Relaxed structures: NbMoN2

One point defect at a time was put into NbMoN2: N vacancy; Nb vacancy. The perfect cell has 36 atoms. Its lattice was held, and the atoms relaxed.

NbMoN2 (P-6m2), relaxed in r2SCAN:
{"group": "P-6m2", "cell": {"a": 2.911, "c": 5.701}, "sites": [["Mo", "1c", "1/3", "2/3", 0], ["N", "2i", "2/3", "1/3", 0.2452], ["Nb", "1d", "1/3", "2/3", 0.5]]}

A neutral N vacancy in NbMoN2 (P-6m2), 36-atom cell, relaxed in r2SCAN:
{"group": "R3m", "cell": {"a": 8.734, "c": 17.103}, "sites": [["Mo", "9b", 0.1086, 0.5543, 0.6111], ["Mo", "9b", 0.1101, 0.5551, 0.2782], ["Mo", "9b", 0.1105, 0.5553, 0.9445], ["N", "3a", 0, 0, 0.0219], ["N", "3a", 0, 0, 0.1965], ["N", "3a", 0, 0, 0.3592], ["N", "3a", 0, 0, 0.5297], ["N", "3a", 0, 0, 0.6919], ["N", "18c", 0.0003, 0.3323, 0.8633], ["N", "18c", 0.0023, 0.3351, 0.3591], ["Nb", "9b", 0.1107, 0.2214, 0.7786], ["Nb", "9b", 0.1107, 0.5554, 0.1113], ["Nb", "9b", 0.1109, 0.2218, 0.1107]]}

A neutral N vacancy in NbMoN2 (P-6m2), 36-atom cell, relaxed in PBEsol:
{"group": "R3m", "cell": {"a": 8.676, "c": 17.012}, "sites": [["Mo", "9b", 0.1085, 0.5542, 0.2778], ["Mo", "9b", 0.1101, 0.555, 0.9449], ["Mo", "9b", 0.1107, 0.5553, 0.6111], ["N", "3a", 0, 0, 0.0259], ["N", "3a", 0, 0, 0.1964], ["N", "3a", 0, 0, 0.3594], ["N", "3a", 0, 0, 0.6883], ["N", "3a", 0, 0, 0.863], ["N", "18c", 0.0002, 0.3321, 0.53], ["N", "18c", 0.0018, 0.3348, 0.0258], ["Nb", "9b", 0.1109, 0.5554, 0.778], ["Nb", "9b", 0.1109, 0.2219, 0.7774], ["Nb", "9b", 0.111, 0.2221, 0.445]]}

A neutral Nb vacancy in NbMoN2 (P-6m2), 36-atom cell, relaxed in r2SCAN:
{"group": "R3m", "cell": {"a": 8.734, "c": 17.103}, "sites": [["Mo", "3a", 0, 0, 0.0602], ["Mo", "3a", 0, 0, 0.3856], ["Mo", "3a", 0, 0, 0.7216], ["Mo", "18c", 0.0012, 0.3335, 0.7221], ["N", "9b", 0.2198, 0.1099, 0.8041], ["N", "9b", 0.2201, 0.4401, 0.9795], ["N", "9b", 0.2204, 0.4408, 0.7984], ["N", "9b", 0.2205, 0.4409, 0.138], ["N", "9b", 0.2209, 0.1105, 0.9732], ["N", "9b", 0.221, 0.4421, 0.3067], ["Nb", "3a", 0, 0, 0.5544], ["Nb", "3a", 0, 0, 0.8902], ["Nb", "18c", 0.0024, 0.3351, 0.8889]]}

A neutral Nb vacancy in NbMoN2 (P-6m2), 36-atom cell, relaxed in PBEsol:
{"group": "R3m", "cell": {"a": 8.676, "c": 17.012}, "sites": [["Mo", "3a", 0, 0, 0.0522], ["Mo", "3a", 0, 0, 0.3882], ["Mo", "3a", 0, 0, 0.7268], ["Mo", "18c", 0.0012, 0.3335, 0.3888], ["N", "9b", 0.2201, 0.11, 0.4709], ["N", "9b", 0.2202, 0.4404, 0.6457], ["N", "9b", 0.2205, 0.4409, 0.4656], ["N", "9b", 0.2206, 0.4411, 0.8046], ["N", "9b", 0.221, 0.442, 0.9733], ["N", "9b", 0.2212, 0.1106, 0.6399], ["Nb", "3a", 0, 0, 0.2211], ["Nb", "3a", 0, 0, 0.5569], ["Nb", "18c", 0.0025, 0.335, 0.5555]]}
